Relaxed structures: ZnGeO3

Hydrostatic pressure was applied to ZnGeO3. The atoms and the lattice relaxed at each pressure.

ZnGeO3 (R-3), at 1.5 GPa, relaxed in PBEsol (Quantum ESPRESSO):
{"group": "R-3", "cell": {"a": 4.973, "c": 13.776}, "sites": [["Ge", "6c", 0, 0, 0.1559], ["O", "18f", 0.0159, 0.377, 0.4229], ["Zn", "6c", 0, 0, 0.3678]]}

ZnGeO3 (R-3), at 3 GPa, relaxed in PBEsol (Quantum ESPRESSO):
{"group": "R-3", "cell": {"a": 4.964, "c": 13.723}, "sites": [["Ge", "6c", 0, 0, 0.1558], ["O", "18f", 0.016, 0.639, 0.4227], ["Zn", "6c", 0, 0, 0.3677]]}

ZnGeO3 (R-3), at 4.5 GPa, relaxed in PBEsol (Quantum ESPRESSO):
{"group": "R-3", "cell": {"a": 4.954, "c": 13.673}, "sites": [["Ge", "6c", 0, 0, 0.1556], ["O", "18f", 0.0161, 0.639, 0.4225], ["Zn", "6c", 0, 0, 0.3676]]}
